Relaxed structures: Ni2PO5

One point defect at a time was put into Ni2PO5: Ni-on-P antisite; Ni vacancy; H interstitial. The perfect cell has 32 atoms. Its lattice was held, and the atoms relaxed.

Ni2PO5 (Fddd), spin-polarized, relaxed in PBEsol:
{"group": "Fddd", "origin": 2, "cell": {"a": 7.461, "b": 7.484, "c": 11.695}, "sites": [["Ni", "16c", 0, 0, 0], ["O", "8a", 0.125, 0.125, 0.125], ["O", "32h", 0.0011, 0.0013, 0.6947], ["P", "8b", 0.125, 0.125, 0.625]]}

Ni2PO5 (Fddd), spin-polarized, relaxed in r2SCAN:
{"group": "Fddd", "origin": 2, "cell": {"a": 7.478, "b": 7.484, "c": 11.783}, "sites": [["Ni", "16c", 0, 0, 0], ["O", "8a", 0.125, 0.125, 0.125], ["O", "32h", 0.0026, 0.0028, 0.6948], ["P", "8b", 0.125, 0.125, 0.625]]}

A neutral Ni-on-P antisite in Ni2PO5 (Fddd), 32-atom cell, spin-polarized, relaxed in PBEsol:
32
Lattice="-2.6461 -2.6461 -5.8475 2.6461 2.6461 -5.8475 5.2759 -5.2759 0" pbc="T T T"
O 1.272 -2.646 -9.628
O 3.941 -2.636 -9.567
P 5.269 -2.645 -8.78
O 2.643 -0.038 -8.787
O 5.272 -3.984 -8.005
O -0.005 -1.355 -7.943
Ni 1.31 -5.255 -7.303
Ni 3.939 -5.252 -7.305
Ni 1.323 -0.018 -7.317
Ni 3.957 -0.015 -7.307
O 2.63 -3.865 -6.753
O 2.64 1.163 -6.761
O 2.626 -6.345 -6.632
O 2.629 -1.311 -6.642
O 0 -5.276 -5.855
Ni -2.638 -2.639 -5.855
P 2.651 -2.625 -5.855
O 0.016 0.016 -5.855
O -1.069 -2.65 -5.078
O 3.965 -2.647 -5.068
O 1.411 -2.646 -4.957
O 6.439 -2.636 -4.949
Ni 0.022 -3.966 -4.407
Ni 5.258 -3.953 -4.394
Ni 0.024 -1.337 -4.405
Ni 5.261 -1.319 -4.403
O 3.921 -5.281 -3.767
O 1.292 -0.004 -3.705
O 5.238 -2.633 -2.923
P 2.631 -0.007 -2.93
O 2.63 -4.004 -2.082
O 2.64 -1.335 -2.143

A neutral Ni-on-P antisite in Ni2PO5 (Fddd), 32-atom cell, spin-polarized, relaxed in r2SCAN:
32
Lattice="-2.6458 -2.6458 -5.8915 2.6458 2.6458 -5.8915 5.2877 -5.2877 0" pbc="T T T"
O 1.254 -2.648 -9.724
O 3.949 -2.633 -9.618
O 2.635 -0.029 -8.878
P 5.264 -2.657 -8.826
O 5.257 -3.992 -8.057
O -0.021 -1.384 -8.032
Ni 3.948 -5.261 -7.356
Ni 1.326 -5.243 -7.351
Ni 1.313 -0.037 -7.373
Ni 3.968 -0.015 -7.367
O 2.643 -3.843 -6.805
O 2.64 -1.334 -6.709
O 2.643 1.146 -6.732
O 2.653 -6.307 -6.594
O 0.024 -5.264 -5.899
Ni -2.625 -2.625 -5.899
P 2.667 -2.621 -5.899
O -0.013 -0.013 -5.899
O -1.02 -2.635 -5.204
O 3.954 -2.648 -5.089
O 6.434 -2.645 -5.066
O 1.445 -2.645 -4.993
Ni 0.045 -3.962 -4.447
Ni 5.251 -3.975 -4.425
Ni 0.027 -1.34 -4.442
Ni 5.272 -1.32 -4.431
O 3.904 -5.309 -3.766
O 1.296 -0.031 -3.742
P 2.631 -0.024 -2.972
O 5.258 -2.653 -2.92
O 2.655 -1.339 -2.18
O 2.64 -4.034 -2.074

A neutral Ni vacancy in Ni2PO5 (Fddd), 32-atom cell, spin-polarized, relaxed in PBEsol:
{"group": "P-1", "cell": {"a": 6.942, "b": 6.942, "c": 7.461, "alpha": 90.0, "beta": 90.0, "gamma": 65.23}, "sites": [["Ni", "1b", 0, 0, 0.5], ["Ni", "1e", 0.5, 0.5, 0], ["Ni", "1g", 0, 0.5, 0.5], ["Ni", "2i", 0.2517, 0.7406, 0.2531], ["Ni", "2i", 0.2624, 0.2512, 0.7575], ["O", "2i", 0.0063, 0.2419, 0.6306], ["O", "2i", 0.053, 0.5525, 0.7569], ["O", "2i", 0.064, 0.0604, 0.2473], ["O", "2i", 0.1961, 0.1994, 0.9935], ["O", "2i", 0.197, 0.697, 0.9994], ["O", "2i", 0.3032, 0.7914, 0.5029], ["O", "2i", 0.3074, 0.3201, 0.5172], ["O", "2i", 0.4278, 0.4255, 0.2465], ["O", "2i", 0.4637, 0.9615, 0.7204], ["O", "2i", 0.499, 0.7223, 0.1382], ["P", "2i", 0.0065, 0.2517, 0.1168], ["P", "2i", 0.4983, 0.2383, 0.382]]}

A neutral Ni vacancy in Ni2PO5 (Fddd), 32-atom cell, spin-polarized, relaxed in r2SCAN:
{"group": "P-1", "cell": {"a": 6.979, "b": 6.979, "c": 7.478, "alpha": 90.0, "beta": 90.0, "gamma": 64.84}, "sites": [["Ni", "1b", 0, 0, 0.5], ["Ni", "1e", 0.5, 0.5, 0], ["Ni", "1g", 0, 0.5, 0.5], ["Ni", "2i", 0.2495, 0.7428, 0.2516], ["Ni", "2i", 0.2638, 0.2479, 0.7584], ["O", "2i", 0.0087, 0.2367, 0.6305], ["O", "2i", 0.0374, 0.5553, 0.7642], ["O", "2i", 0.0611, 0.0616, 0.2431], ["O", "2i", 0.1943, 0.692, 0.9995], ["O", "2i", 0.1982, 0.1873, 0.9889], ["O", "2i", 0.302, 0.7925, 0.5026], ["O", "2i", 0.3103, 0.3287, 0.5246], ["O", "2i", 0.4328, 0.4257, 0.2519], ["O", "2i", 0.4741, 0.9579, 0.7073], ["O", "2i", 0.4974, 0.7238, 0.1352], ["P", "2i", 0.0097, 0.2512, 0.1149], ["P", "2i", 0.4967, 0.2414, 0.3869]]}

A neutral H interstitial in Ni2PO5 (Fddd), 32-atom cell, spin-polarized, relaxed in PBEsol:
33
Lattice="-2.6461 -2.6461 -5.8475 2.6461 2.6461 -5.8475 5.2759 -5.2759 0" pbc="T T T"
Ni 2.639 -1.34 -10.233
O 1.144 -2.628 -9.707
O 3.895 -2.654 -9.503
P 5.249 -2.687 -8.771
O 2.615 -0.06 -8.76
O 5.292 -4.064 -8.072
O 0.003 -1.458 -7.804
Ni 1.313 -5.249 -7.292
Ni 3.963 -5.231 -7.285
Ni 3.989 -0.077 -7.324
Ni 1.315 -0.036 -7.323
O 2.63 -3.781 -6.795
O 2.635 -1.182 -6.497
O 2.627 -6.377 -6.436
P 2.648 -7.757 -5.797
O 0.011 -5.271 -5.846
P 2.654 -2.585 -5.833
O 0.048 0.04 -5.828
O -1.28 -2.679 -5.131
O 4.001 -2.639 -5.088
O 6.703 -2.701 -4.963
O 1.392 -2.646 -4.957
Ni 5.251 -3.964 -4.356
Ni -0.002 -1.34 -4.4
Ni 5.256 -1.322 -4.37
O 3.863 -5.297 -3.81
O 1.155 -0.018 -3.46
O 5.248 -2.658 -2.895
P 2.614 -0.037 -2.882
O 2.641 -1.417 -2.193
O 2.667 -4.107 -1.995
H 0.263 -0.549 -2.031
O -0.026 -0.942 -1.141

A neutral H interstitial in Ni2PO5 (Fddd), 32-atom cell, spin-polarized, relaxed in r2SCAN:
33
Lattice="-2.6458 -2.6458 -5.8915 2.6458 2.6458 -5.8915 5.2877 -5.2877 0" pbc="T T T"
Ni 2.651 -1.34 -10.305
O 1.162 -2.622 -9.767
O 3.935 -2.653 -9.572
P 5.27 -2.69 -8.831
O 2.606 -0.058 -8.823
O 5.308 -4.053 -8.122
O -0.003 -1.466 -7.886
Ni 4 -0.081 -7.378
Ni 1.306 -0.049 -7.38
Ni 1.322 -5.246 -7.348
Ni 3.97 -5.241 -7.346
O 2.635 -3.784 -6.83
O 2.63 -1.21 -6.551
O 2.632 -6.416 -6.502
O 0.038 -5.26 -5.894
P 2.654 -2.594 -5.872
O 0.04 0.037 -5.891
P 2.655 -7.769 -5.832
O -1.299 -2.683 -5.169
O 3.983 -2.646 -5.117
O 1.404 -2.657 -4.996
O 6.719 -2.707 -5.004
Ni 5.259 -3.974 -4.395
Ni 0.003 -1.341 -4.44
Ni 5.267 -1.324 -4.401
O 3.874 -5.309 -3.823
O 1.206 -0.013 -3.554
O 5.256 -2.667 -2.906
P 2.621 -0.034 -2.924
O 2.652 -1.395 -2.216
O 2.689 -4.125 -2.009
H 0.188 -0.571 -1.997
O -0.032 -0.959 -1.118
